Relaxed structures: Hf3PtS8

In Hf3PtS8, one Pt atom in 4 was replaced by Fe or Ga. All runs used one cell of 48 atoms, in which the atoms and the lattice relaxed.

Hf3PtS8 (P-3m1), relaxed in r2SCAN+rVV10 (VASP):
{"group": "P-3m1", "cell": {"a": 3.601, "c": 22.851}, "sites": [["Hf", "1a", 0, 0, 0], ["Hf", "2c", 0, 0, 0.2576], ["Pt", "1b", 0, 0, 0.5], ["S", "2d", "1/3", "2/3", 0.0632], ["S", "2d", "1/3", "2/3", 0.3209], ["S", "2d", "1/3", "2/3", 0.5526], ["S", "2d", "1/3", "2/3", 0.8057]]}

Ga substituting for Pt in Hf3PtS8 (P-3m1), 1 in 4, relaxed in r2SCAN+rVV10 (VASP):
{"group": "P-3m1", "cell": {"a": 7.202, "c": 22.793}, "sites": [["Ga", "1b", 0, 0, 0.5], ["Hf", "1a", 0, 0, 0], ["Hf", "2c", 0, 0, 0.2579], ["Hf", "3e", 0, 0.5, 0], ["Hf", "6i", 0.0003, 0.5002, 0.7425], ["Pt", "3f", 0, 0.5, 0.5], ["S", "2d", "1/3", "2/3", 0.1941], ["S", "2d", "1/3", "2/3", 0.4476], ["S", "2d", "1/3", "2/3", 0.6796], ["S", "2d", "1/3", "2/3", 0.9366], ["S", "6i", 0.1663, 0.3326, 0.8058], ["S", "6i", 0.1667, 0.3333, 0.0634], ["S", "6i", 0.1668, 0.3337, 0.3212], ["S", "6i", 0.1715, 0.343, 0.5543]]}

Ga substituting for Pt in Hf3PtS8 (P-3m1), 1 in 4, relaxed in rev-vdW-DF2 (VASP):
{"group": "P-3m1", "cell": {"a": 7.198, "c": 22.518}, "sites": [["Ga", "1b", 0, 0, 0.5], ["Hf", "1a", 0, 0, 0], ["Hf", "2c", 0, 0, 0.2585], ["Hf", "3e", 0, 0.5, 0], ["Hf", "6i", 0.0004, 0.5002, 0.7419], ["Pt", "3f", 0, 0.5, 0.5], ["S", "2d", "1/3", "2/3", 0.1933], ["S", "2d", "1/3", "2/3", 0.4465], ["S", "2d", "1/3", "2/3", 0.6776], ["S", "2d", "1/3", "2/3", 0.9352], ["S", "6i", 0.1663, 0.3325, 0.8066], ["S", "6i", 0.1667, 0.3333, 0.0648], ["S", "6i", 0.1668, 0.3337, 0.3233], ["S", "6i", 0.1714, 0.3429, 0.5557]]}
